Relaxed structures: GaSH

In GaSH, one Ga atom in 8 (site 2 of 2) was replaced by Al, Si or Cd. All runs used one cell of 24 atoms, in which the atoms and the lattice relaxed.

Al substituting for Ga (site 2 of 2) in GaSH (P1), 1 in 8, relaxed in r2SCAN+D3(BJ):
24
Lattice="3.5735 -6.1952 -0.0036 7.152 0.0017 0.0392 -1.8755 3.0226 10.1919" pbc="T T T"
Ga 5.359 -3.101 0.103
Ga 8.915 -3.101 0.122
Ga 3.562 0.014 0.104
S 5.329 -5.172 1.143
S 3.555 -2.067 1.142
S 8.929 -5.171 1.164
S 7.131 -2.052 1.165
H 5.139 -3.426 3.876
H 8.708 -3.404 3.906
H 3.329 -0.298 3.887
H 6.93 -0.301 3.911
H 2.07 -2.882 3.99
H 5.625 -2.884 4.029
H 0.29 0.217 4.02
H 3.854 0.212 4.02
S 3.503 -2.118 6.749
S 7.056 -2.118 6.768
S 1.705 0.973 6.764
S 5.281 0.961 6.77
Al 8.85 -3.16 7.72
Ga 5.274 -3.169 7.855
Ga 3.48 -0.06 7.857
Ga 7.069 -0.059 7.876
Ga 8.836 -3.169 10.213

Al substituting for Ga (site 2 of 2) in GaSH (P1), 1 in 8, relaxed in rVV10:
24
Lattice="3.6394 -6.3109 0.0006 7.286 0.003 0.039 -1.9092 3.0727 9.966" pbc="T T T"
Ga 10.909 -6.304 0.044
Ga 5.455 -3.155 0.157
Ga 9.078 -3.154 0.177
Ga 3.625 0.018 0.157
S 5.421 -5.266 1.207
S 9.096 -5.265 1.227
S 3.617 -2.101 1.214
S 7.26 -2.081 1.228
H 5.245 -3.486 3.802
H 8.886 -3.475 3.812
H 3.416 -0.317 3.811
H 7.067 -0.314 3.833
H 2.108 -2.941 3.898
H 5.738 -2.938 3.94
H 0.292 0.215 3.926
H 3.933 0.212 3.931
S 3.556 -2.167 6.521
S 7.191 -2.166 6.54
S 1.733 0.986 6.52
S 5.376 0.983 6.537
Al 9.012 -3.223 7.486
Ga 5.368 -3.238 7.643
Ga 3.538 -0.062 7.642
Ga 7.203 -0.061 7.662

Al substituting for Ga (site 2 of 2) in GaSH (P1), 1 in 8, relaxed in r2SCAN+rVV10:
24
Lattice="3.5734 -6.195 -0.0033 7.1517 0.0017 0.0406 -1.8737 3.0229 10.2301" pbc="T T T"
Ga 5.359 -3.102 0.1
Ga 8.914 -3.101 0.12
Ga 3.562 0.013 0.101
S 5.329 -5.172 1.143
S 3.555 -2.068 1.141
S 8.929 -5.172 1.165
S 7.13 -2.053 1.166
H 5.146 -3.432 3.886
H 8.7 -3.394 3.923
H 3.318 -0.288 3.9
H 6.928 -0.294 3.919
H 2.078 -2.886 4.006
H 0.294 0.215 4.042
H 3.856 0.208 4.039
H 5.618 -2.881 4.051
S 3.506 -2.118 6.779
S 7.058 -2.117 6.798
S 1.707 0.972 6.796
S 5.283 0.959 6.801
Al 8.852 -3.16 7.753
Ga 5.276 -3.169 7.889
Ga 3.483 -0.06 7.891
Ga 7.071 -0.06 7.911
Ga 8.838 -3.17 10.249

Cd substituting for Ga (site 2 of 2) in GaSH (P1), 1 in 8, spin-polarized, relaxed in r2SCAN+D3(BJ):
24
Lattice="3.6439 -6.3189 -0.0071 7.2944 0.0027 0.0409 -1.9102 3.0897 10.0048" pbc="T T T"
Ga 5.45 -3.153 0.054
Ga 9.106 -3.155 0.074
Ga 3.635 -0.006 0.058
Ga 7.277 -0.001 0.365
S 3.624 -2.11 1.099
S 5.484 -5.248 1.156
S 9.056 -5.247 1.185
S 7.272 -2.154 1.189
H 5.215 -3.529 3.824
H 3.34 -0.3 3.788
H 8.91 -3.415 3.859
H 5.694 -2.969 3.932
H 2.178 -2.945 3.938
H 7.124 -0.278 3.895
H 0.367 0.234 3.874
H 3.847 0.221 3.947
S 3.646 -2.112 6.569
S 7.126 -2.111 6.58
S 5.387 0.903 6.583
S 1.739 0.999 6.67
Ga 5.382 -3.172 7.614
Ga 3.599 -0.08 7.617
Ga 7.164 -0.081 7.635
Cd 9.026 -3.219 7.712

Cd substituting for Ga (site 2 of 2) in GaSH (P1), 1 in 8, spin-polarized, relaxed in rVV10:
24
Lattice="3.7114 -6.4392 -0.0033 7.434 0.0053 0.0418 -1.9432 3.1441 9.7682" pbc="T T T"
Ga 5.549 -3.208 0.111
Ga 9.264 -3.21 0.134
Ga 3.696 0.008 0.115
Ga 7.406 0.009 0.364
S 5.574 -5.341 1.225
S 3.683 -2.143 1.164
S 9.22 -5.34 1.259
S 7.4 -2.182 1.258
H 5.353 -3.62 3.707
H 3.41 -0.311 3.711
H 9.098 -3.483 3.777
H 2.215 -2.989 3.84
H 7.325 -0.315 3.824
H 0.411 0.223 3.79
H 3.926 0.22 3.836
H 5.791 -3.035 3.875
S 3.711 -2.15 6.325
S 7.25 -2.149 6.337
S 5.483 0.916 6.334
S 1.765 1.02 6.431
Ga 5.477 -3.228 7.393
Ga 3.662 -0.08 7.391
Ga 7.294 -0.081 7.411
Cd 9.192 -3.28 7.468
